Triclinic MgScRuIrZn2 from first principles

MgScRuIrZn2 was derived from MgIrZn (Amm2) by making a 1 + 1 superlattice of Ir and Ru (100) planes (on the ordered crystal's own axes), then replacing 50% of the Mg by Sc in an ordered pattern.

r2SCAN: meta-GGA DFT (VASP), gave the structure
PBEsol: plane-wave DFT (VASP), relaxed for itself
PET-OMat-S: machine-learned potential, relaxed for itself

Computing times, on virtual CPUs of a shared Intel Xeon server
Method | k-points | One run
r2SCAN (VASP) | 6×6×4 | not given
r2SCAN (GPAW) | 6×6×4 | 11 min on 8 CPUs
PBEsol (VASP) | 6×6×4 | not given
PET-OMat-S | n/a | under 1 s on 1 CPU
One run is the wall time to compute the 12-atom cell from scratch, at fixed geometry with those k-points, plus any analysis of its bands, orbitals and charges, which differs between methods.

The density of states is a broadened average over interpolated bands, and can be 20% or more from the value at the Fermi level itself.

The crystal is triclinic (P1). Its primitive cell in extended XYZ format, in Å:
12
Lattice="3.1824 0.01 -4.3441 3.1823 -0.0111 4.3439 -1.5902 -6.6229 0.0167" pbc="T T T"
Sc 3.182 -0.044 4.321
Sc 3.19 -2.66 -2.183
Mg 3.18 -0.049 0.005
Mg 3.171 -2.605 2.229
Zn 4.706 -2.358 0.039
Zn 1.659 -2.33 0.029
Zn 1.651 -4.933 2.138
Zn 1.537 -4.911 -2.137
Ru 0.009 -4.408 0.037
Ru 3.175 -4.444 -0.036
Ir 1.559 -0.431 2.16
Ir 1.627 -0.46 -2.185

Property | Method and value
Formation energy (eV/atom) | r2SCAN gives −0.399, PBEsol gives −0.330, PET-OMat-S gives −0.344
Volume per atom (Å³) | r2SCAN gives 15.26, PBEsol gives 15.01, PET-OMat-S gives 15.62
Bulk modulus (GPa) | PET-OMat-S gives 122
Density of states within 0.4 eV of E_F (states/eV per atom) | r2SCAN gives 0.46, PBEsol gives 0.49

It has no band gap in r2SCAN.

At 0 K, PET-OMat-S finds no imaginary vibration in a supercell of 48 atoms. Its r2SCAN energy of mixing from Mg2RuIrZn2 and Sc2RuIrZn2 in the Amm2 structure is −15 meV/atom.